Crystal record: Ta3Ir4Ag (P4/mmm)

Ta3Ir4Ag was built from Ta3Ru4Al (P4/mmm) by replacing Ru by Ir, then replacing Al by Ag.

How was it computed?
VASP relaxed the cell in r2SCAN, with PBE PAW potentials (Ag, Ta_pv, Ir), a 450 eV cutoff, Gaussian smearing of 0.1 eV. That geometry also served for the hybrid HSE06 (VASP). A copy was also relaxed with PBEsol (VASP) and the machine-learned potential MACE-MPA-0.

Computing times, on virtual CPUs of a shared Intel Xeon server
Method | k-points | One run
r2SCAN (VASP) | 13×13×3 | not given
r2SCAN (GPAW) | 13×13×3 | 90 s on 8 CPUs
PBEsol (VASP) | 13×13×3 | not given
HSE06 (VASP) | 10×10×2 | not given
N12-SX (VASP) | 10×10×2 | not given
MACE-MPA-0 | n/a | under 1 s on 1 CPU
One run is the wall time to compute the 8-atom cell from scratch, at fixed geometry with those k-points, plus any analysis of its bands, orbitals and charges, which differs between methods. HSE06 (VASP) takes its exact exchange from every second k-point along each axis. N12-SX (VASP) takes its exact exchange from every second k-point along each axis.

HSE06 tends to make a metal's bands too wide and its moments too large, so a GGA is often nearer to measurement. The density of states is a broadened average over interpolated bands, and can be 20% or more from the value at the Fermi level itself.

Where are the atoms?
data_Ta3Ir4Ag
_symmetry_space_group_name_H-M 'P4/mmm'
_symmetry_Int_Tables_number 123
_cell_length_a 2.929
_cell_length_b 2.929
_cell_length_c 15.031
_cell_angle_alpha 90
_cell_angle_beta 90
_cell_angle_gamma 90
loop_
_atom_site_label
_atom_site_fract_x
_atom_site_fract_y
_atom_site_fract_z
Ag1 0 0 0.5
Ir1 0.5 0.5 0.1251
Ir2 0.5 0.5 0.3639
Ta1 0 0 0
Ta2 0 0 0.2531

What does the calculation predict?
Property | Method and value
Formation energy (eV/atom) | r2SCAN gives −0.406, PBEsol gives −0.351, MACE-MPA-0 gives −0.379
Volume per atom (Å³) | r2SCAN gives 16.12, PBEsol gives 15.67, MACE-MPA-0 gives 16.33
Bulk modulus (GPa) | MACE-MPA-0 gives 207
Density of states at E_F (states/eV per atom) | r2SCAN gives 0.74, HSE06 gives 0.50, PBEsol gives 0.89

It has no band gap in r2SCAN, and the states at the Fermi level are mainly Ta d and Ir d. It has none in HSE06 or N12-SX either.

What is known of its stability?
At 0 K, MACE-MPA-0 finds no imaginary vibration in a supercell of 32 atoms.